Ag3CrO4Br (P4/nmm)

Ag3CrO4Br was built from Ag3CrO4Cl (P4/nmm) by replacing Cl by Br.

Method
Structure relaxed by LDA in the program VASP. Relaxed separately: local-orbital PBEsol+U (SIESTA; U = 3 eV on Cr 3d) and the machine-learned potential PET-MAD-S 1.6.

Computing times, on virtual CPUs of a shared server
Method | k-points | One run
LDA (VASP) | 3×3×4 | not given
PBEsol+U (SIESTA) | 3×3×4 | 1.8 min on 4 CPUs
PET-MAD-S 1.6 | n/a | under 1 s on 1 CPU
One run is the wall time to compute the 18-atom cell from scratch, at fixed geometry with those k-points, plus any analysis of its bands, orbitals and charges, which differs between methods.

A machine-learned potential finds that this structure, once disturbed, distorts and gains at least 8 meV per atom. The properties listed below are for a state with no moment on Cr. The formation energy's elemental references include the Br2 molecule.

Properties
Property | LDA | PBEsol+U | PET-MAD-S 1.6
Band gap (eV) | 0.71 | 1.21 | n/a
Formation energy (eV/atom) | −1.083 | n/a | n/a
Volume per atom (Å³) | 15.13 | 16.15 | 16.49
Bulk modulus (GPa) | n/a | n/a | 58

In LDA the gap is indirect.

Stability
At 0 K, LDA finds it unstable, with imaginary vibration at the zone centre (down to 88i cm⁻¹).

Structure
The crystal is tetragonal (P4/nmm). Its primitive cell in extended XYZ format, in Å:
18
Lattice="7.1893 0 0 0 7.1893 0 0 0 5.2708" pbc="T T T"
O 3.595 2.271 1.007
O 1.323 0 1.007
O 3.595 4.918 1.007
O 5.866 0 1.007
O 4.918 3.595 4.264
O 0 1.323 4.264
O 0 5.866 4.264
O 2.271 3.595 4.264
Br 0 3.595 1.776
Br 3.595 0 3.495
Cr 3.595 3.595 0
Cr 0 0 0
Ag 3.595 0 0.763
Ag 5.392 1.797 2.635
Ag 5.392 5.392 2.635
Ag 0 3.595 4.507
Ag 1.797 5.392 2.635
Ag 1.797 1.797 2.635

Cr has 4 O at 1.66 Å; Ag has 2 Br at 2.54 to 2.73 and 4 O at 2.28 to 2.47 Å.